Relaxed structures: GaAlP2

In GaAlP2, one Al atom in 8 (site 2 of 2) was replaced by Cd or Hg. All runs used one cell of 32 atoms, in which the atoms and the lattice relaxed.

Cd substituting for Al (site 2 of 2) in GaAlP2 (R3m), 1 in 8, spin-polarized, relaxed in r2SCAN (VASP):
{"group": "R3m", "cell": {"a": 7.736, "c": 38.164}, "sites": [["Al", "3a", 0, 0, 0.4999], ["Al", "9b", 0.0008, 0.5004, 0.7501], ["Al", "9b", 0.1671, 0.3342, 0.8342], ["Cd", "3a", 0, 0, 0.7518], ["Ga", "3a", 0, 0, 0.2502], ["Ga", "3a", 0, 0, 0.9998], ["Ga", "9b", 0.0023, 0.5012, 0.9994], ["Ga", "9b", 0.1667, 0.3334, 0.5834], ["P", "3a", 0, 0, 0.0621], ["P", "3a", 0, 0, 0.3112], ["P", "3a", 0, 0, 0.5623], ["P", "3a", 0, 0, 0.8172], ["P", "9b", 0.0006, 0.5003, 0.8125], ["P", "9b", 0.0163, 0.5082, 0.0605], ["P", "9b", 0.1667, 0.3333, 0.6455], ["P", "9b", 0.1676, 0.3352, 0.8963]]}

Cd substituting for Al (site 2 of 2) in GaAlP2 (R3m), 1 in 8, spin-polarized, relaxed in PBEsol (VASP):
{"group": "R3m", "cell": {"a": 7.725, "c": 38.074}, "sites": [["Al", "3a", 0, 0, 0.4999], ["Al", "9b", 0.0003, 0.5001, 0.7498], ["Al", "9b", 0.1672, 0.3344, 0.8342], ["Cd", "3a", 0, 0, 0.7517], ["Ga", "3a", 0, 0, 0.2503], ["Ga", "3a", 0, 0, 0.9997], ["Ga", "9b", 0, 0.5, 0.2501], ["Ga", "9b", 0.0021, 0.501, 0.9995], ["P", "3a", 0, 0, 0.0619], ["P", "3a", 0, 0, 0.3114], ["P", "3a", 0, 0, 0.5625], ["P", "3a", 0, 0, 0.8169], ["P", "9b", 0.0001, 0.5001, 0.3122], ["P", "9b", 0.0005, 0.5003, 0.8124], ["P", "9b", 0.0137, 0.5068, 0.0606], ["P", "9b", 0.1676, 0.3352, 0.8964]]}

Hg substituting for Al (site 2 of 2) in GaAlP2 (R3m), 1 in 8, spin-polarized, relaxed in r2SCAN (VASP):
{"group": "R3m", "cell": {"a": 7.734, "c": 38.173}, "sites": [["Al", "3a", 0, 0, 0.5001], ["Al", "9b", 0.0014, 0.5007, 0.4991], ["Al", "9b", 0.1674, 0.3348, 0.5832], ["Ga", "3a", 0, 0, 0.0003], ["Ga", "3a", 0, 0, 0.7498], ["Ga", "9b", 0, 0.5, 0.75], ["Ga", "9b", 0.1678, 0.3356, 0.334], ["Hg", "3a", 0, 0, 0.2479], ["P", "3a", 0, 0, 0.1828], ["P", "3a", 0, 0, 0.4377], ["P", "3a", 0, 0, 0.6888], ["P", "3a", 0, 0, 0.938], ["P", "9b", 0.0018, 0.5009, 0.4371], ["P", "9b", 0.1667, 0.3334, 0.0212], ["P", "9b", 0.1669, 0.3338, 0.5209], ["P", "9b", 0.1748, 0.3496, 0.2728]]}

Hg substituting for Al (site 2 of 2) in GaAlP2 (R3m), 1 in 8, spin-polarized, relaxed in PBEsol (VASP):
{"group": "R3m", "cell": {"a": 7.722, "c": 38.093}, "sites": [["Al", "3a", 0, 0, 0.5], ["Al", "9b", 0.001, 0.5005, 0.75], ["Al", "9b", 0.1675, 0.3349, 0.8343], ["Ga", "3a", 0, 0, 0.2503], ["Ga", "3a", 0, 0, 0.9996], ["Ga", "9b", 0, 0.5, 0.2501], ["Ga", "9b", 0.002, 0.501, 0.9993], ["Hg", "3a", 0, 0, 0.752], ["P", "3a", 0, 0, 0.0618], ["P", "3a", 0, 0, 0.3114], ["P", "3a", 0, 0, 0.5625], ["P", "3a", 0, 0, 0.8169], ["P", "9b", 0.0001, 0.5001, 0.3122], ["P", "9b", 0.0004, 0.5002, 0.8124], ["P", "9b", 0.014, 0.507, 0.0605], ["P", "9b", 0.1675, 0.335, 0.8964]]}
